Relaxed structures: Au6Ag

In Au6Ag, one Ag atom in 4 was replaced by Ni or Zn. All runs used one cell of 28 atoms, in which the atoms and the lattice relaxed.

Au6Ag (P4/mmm), relaxed in PBEsol:
{"group": "P4/mmm", "cell": {"a": 3.993, "c": 8.011}, "sites": [["Ag", "1a", 0, 0, 0], ["Au", "1b", 0, 0, 0.5], ["Au", "1c", 0.5, 0.5, 0], ["Au", "4i", 0, 0.5, 0.2618]]}

Au6Ag (P4/mmm), relaxed in r2SCAN+rVV10:
{"group": "P4/mmm", "cell": {"a": 4.001, "c": 8.074}, "sites": [["Ag", "1a", 0, 0, 0], ["Au", "1b", 0, 0, 0.5], ["Au", "1c", 0.5, 0.5, 0], ["Au", "4i", 0, 0.5, 0.2626]]}

Ni substituting for Ag in Au6Ag (P4/mmm), 1 in 4, relaxed in r2SCAN:
{"group": "I4/mmm", "cell": {"a": 7.965, "c": 16.4}, "sites": [["Ag", "2b", 0, 0, 0.5], ["Ag", "4c", 0, 0.5, 0], ["Au", "4d", 0, 0.5, 0.25], ["Au", "4e", 0, 0, 0.2509], ["Au", "8h", 0.2419, 0.2419, 0], ["Au", "16n", 0, 0.2476, 0.13], ["Au", "16n", 0, 0.2506, 0.3699], ["Ni", "2a", 0, 0, 0]]}

Ni substituting for Ag in Au6Ag (P4/mmm), 1 in 4, relaxed in PBEsol:
{"group": "I4/mmm", "cell": {"a": 7.922, "c": 16.098}, "sites": [["Ag", "2b", 0, 0, 0.5], ["Ag", "4c", 0, 0.5, 0], ["Au", "4d", 0, 0.5, 0.25], ["Au", "4e", 0, 0, 0.2509], ["Au", "8h", 0.2432, 0.2432, 0], ["Au", "16n", 0, 0.2475, 0.1296], ["Au", "16n", 0, 0.2507, 0.3702], ["Ni", "2a", 0, 0, 0]]}

Ni substituting for Ag in Au6Ag (P4/mmm), 1 in 4, relaxed in r2SCAN+rVV10:
{"group": "I4/mmm", "cell": {"a": 7.931, "c": 16.248}, "sites": [["Ag", "2b", 0, 0, 0.5], ["Ag", "4c", 0, 0.5, 0], ["Au", "4d", 0, 0.5, 0.25], ["Au", "4e", 0, 0, 0.251], ["Au", "8h", 0.2424, 0.2424, 0], ["Au", "16n", 0, 0.2476, 0.1301], ["Au", "16n", 0, 0.2506, 0.3699], ["Ni", "2a", 0, 0, 0]]}

Zn substituting for Ag in Au6Ag (P4/mmm), 1 in 4, relaxed in r2SCAN:
{"group": "I4/mmm", "cell": {"a": 8.036, "c": 16.204}, "sites": [["Ag", "2b", 0, 0, 0.5], ["Ag", "4c", 0, 0.5, 0], ["Au", "4d", 0, 0.5, 0.25], ["Au", "4e", 0, 0, 0.2505], ["Au", "8h", 0.2444, 0.2444, 0], ["Au", "16n", 0, 0.2487, 0.1305], ["Au", "16n", 0, 0.25, 0.3694], ["Zn", "2a", 0, 0, 0]]}

Zn substituting for Ag in Au6Ag (P4/mmm), 1 in 4, relaxed in PBEsol:
{"group": "I4/mmm", "cell": {"a": 7.972, "c": 15.998}, "sites": [["Ag", "2b", 0, 0, 0.5], ["Ag", "4c", 0, 0.5, 0], ["Au", "4d", 0, 0.5, 0.25], ["Au", "4e", 0, 0, 0.2504], ["Au", "8h", 0.2454, 0.2454, 0], ["Au", "16n", 0, 0.2488, 0.1303], ["Au", "16n", 0, 0.25, 0.3696], ["Zn", "2a", 0, 0, 0]]}

Zn substituting for Ag in Au6Ag (P4/mmm), 1 in 4, relaxed in r2SCAN+rVV10:
{"group": "I4/mmm", "cell": {"a": 7.994, "c": 16.088}, "sites": [["Ag", "2b", 0, 0, 0.5], ["Ag", "4c", 0, 0.5, 0], ["Au", "4d", 0, 0.5, 0.25], ["Au", "4e", 0, 0, 0.2505], ["Au", "8h", 0.2447, 0.2447, 0], ["Au", "16n", 0, 0.2487, 0.1306], ["Au", "16n", 0, 0.25, 0.3693], ["Zn", "2a", 0, 0, 0]]}
